Relaxed structures: CsRbH2Cl4

Hydrostatic pressure was applied to CsRbH2Cl4. The atoms and the lattice relaxed at each pressure.

CsRbH2Cl4 (I422), relaxed in HSE06 (VASP):
{"group": "I422", "cell": {"a": 7.305, "c": 8.8}, "sites": [["Cl", "8j", 0.1501, 0.3499, 0.75], ["Cs", "2a", 0, 0, 0], ["H", "4d", 0, 0.5, 0.25], ["Rb", "2b", 0, 0, 0.5]]}

CsRbH2Cl4 (I422), relaxed in PBEsol (GPAW):
{"group": "I422", "cell": {"a": 7.126, "c": 8.574}, "sites": [["Cl", "8j", 0.1548, 0.3452, 0.75], ["Cs", "2a", 0, 0, 0], ["H", "4d", 0, 0.5, 0.25], ["Rb", "2b", 0, 0, 0.5]]}

CsRbH2Cl4 (I422), at 0.5 GPa, relaxed in HSE06 (VASP):
{"group": "I422", "cell": {"a": 7.227, "c": 8.65}, "sites": [["Cl", "8j", 0.1515, 0.3485, 0.75], ["Cs", "2a", 0, 0, 0], ["H", "4d", 0, 0.5, 0.25], ["Rb", "2b", 0, 0, 0.5]]}

CsRbH2Cl4 (I422), at 0.5 GPa, relaxed in PBEsol (GPAW):
{"group": "I422", "cell": {"a": 7.064, "c": 8.451}, "sites": [["Cl", "8j", 0.1559, 0.3441, 0.75], ["Cs", "2a", 0, 0, 0], ["H", "4d", 0, 0.5, 0.25], ["Rb", "2b", 0, 0, 0.5]]}

CsRbH2Cl4 (I422), at 0.5 GPa, relaxed in r2SCAN (VASP):
{"group": "I422", "cell": {"a": 7.174, "c": 8.537}, "sites": [["Cl", "8j", 0.153, 0.347, 0.75], ["Cs", "2a", 0, 0, 0], ["H", "4d", 0, 0.5, 0.25], ["Rb", "2b", 0, 0, 0.5]]}

CsRbH2Cl4 (I422), at 1 GPa, relaxed in HSE06 (VASP):
{"group": "I422", "cell": {"a": 7.164, "c": 8.523}, "sites": [["Cl", "8j", 0.1526, 0.3474, 0.75], ["Cs", "2a", 0, 0, 0], ["H", "4d", 0, 0.5, 0.25], ["Rb", "2b", 0, 0, 0.5]]}

CsRbH2Cl4 (I422), at 1 GPa, relaxed in PBEsol (GPAW):
{"group": "I422", "cell": {"a": 7.013, "c": 8.342}, "sites": [["Cl", "8j", 0.1568, 0.3432, 0.75], ["Cs", "2a", 0, 0, 0], ["H", "4d", 0, 0.5, 0.25], ["Rb", "2b", 0, 0, 0.5]]}

CsRbH2Cl4 (I422), at 1 GPa, relaxed in r2SCAN (VASP):
{"group": "I422", "cell": {"a": 7.125, "c": 8.416}, "sites": [["Cl", "8j", 0.1538, 0.3462, 0.75], ["Cs", "2a", 0, 0, 0], ["H", "4d", 0, 0.5, 0.25], ["Rb", "2b", 0, 0, 0.5]]}

CsRbH2Cl4 (I422), at 1.5 GPa, relaxed in HSE06 (VASP):
{"group": "I422", "cell": {"a": 7.112, "c": 8.411}, "sites": [["Cl", "8j", 0.1535, 0.3465, 0.75], ["Cs", "2a", 0, 0, 0], ["H", "4d", 0, 0.5, 0.25], ["Rb", "2b", 0, 0, 0.5]]}

CsRbH2Cl4 (I422), at 1.5 GPa, relaxed in PBEsol (GPAW):
{"group": "I422", "cell": {"a": 6.971, "c": 8.243}, "sites": [["Cl", "8j", 0.1575, 0.3425, 0.75], ["Cs", "2a", 0, 0, 0], ["H", "4d", 0, 0.5, 0.25], ["Rb", "2b", 0, 0, 0.5]]}

CsRbH2Cl4 (I422), at 1.5 GPa, relaxed in r2SCAN (VASP):
{"group": "I422", "cell": {"a": 7.084, "c": 8.306}, "sites": [["Cl", "8j", 0.1545, 0.3455, 0.75], ["Cs", "2a", 0, 0, 0], ["H", "4d", 0, 0.5, 0.25], ["Rb", "2b", 0, 0, 0.5]]}
